Relaxed structures: CoNi3Si8

In CoNi3Si8, every Ni atom was replaced by Ru, Pd or Pt. Each began in the structure of CoNi3Si8, and the atoms and the lattice relaxed within its symmetry.

CoRu3Si8 (Pmmm), unstable to distortion according to a learned potential, relaxed in PBE (CP2K):
{"group": "Pmmm", "cell": {"a": 3.923, "b": 6.221, "c": 7.107}, "sites": [["Co", "1c", 0, 0, 0.5], ["Ru", "1a", 0, 0, 0], ["Ru", "2t", 0.5, 0.5, 0.2882], ["Si", "2o", 0.5, 0.2582, 0], ["Si", "2p", 0.5, 0.199, 0.5], ["Si", "4u", 0, 0.2617, 0.2568]]}

CoPd3Si8 (Pmmm), relaxed in PBE (CP2K):
{"group": "Pmmm", "cell": {"a": 3.943, "b": 5.842, "c": 8.024}, "sites": [["Co", "1c", 0, 0, 0.5], ["Pd", "1a", 0, 0, 0], ["Pd", "2t", 0.5, 0.5, 0.2589], ["Si", "2o", 0.5, 0.2608, 0], ["Si", "2p", 0.5, 0.224, 0.5], ["Si", "4u", 0, 0.2353, 0.2661]]}

CoPt3Si8 (Pmmm), relaxed in PBE (CP2K):
{"group": "Pmmm", "cell": {"a": 3.981, "b": 5.775, "c": 8.031}, "sites": [["Co", "1c", 0, 0, 0.5], ["Pt", "1a", 0, 0, 0], ["Pt", "2t", 0.5, 0.5, 0.2555], ["Si", "2o", 0.5, 0.2562, 0], ["Si", "2p", 0.5, 0.2258, 0.5], ["Si", "4u", 0, 0.2376, 0.2661]]}

CoRu3Si8 (Pmmm), held on the lattice of CoNi3Si8, relaxed in PBEsol (VASP):
{"group": "Pmmm", "cell": {"a": 3.793, "b": 5.34, "c": 7.583}, "sites": [["Co", "1c", 0, 0, 0.5], ["Ru", "1a", 0, 0, 0], ["Ru", "2t", 0.5, 0.5, 0.273], ["Si", "2o", 0.5, 0.2675, 0], ["Si", "2p", 0.5, 0.2155, 0.5], ["Si", "4u", 0, 0.2376, 0.2576]]}

CoRu3Si8 (Pmmm), held on the lattice of CoNi3Si8, relaxed in PBE (CP2K):
{"group": "Pmmm", "cell": {"a": 3.828, "b": 5.398, "c": 7.654}, "sites": [["Co", "1c", 0, 0, 0.5], ["Ru", "1a", 0, 0, 0], ["Ru", "2t", 0.5, 0.5, 0.2763], ["Si", "2o", 0.5, 0.2693, 0], ["Si", "2p", 0.5, 0.2131, 0.5], ["Si", "4u", 0, 0.237, 0.2569]]}
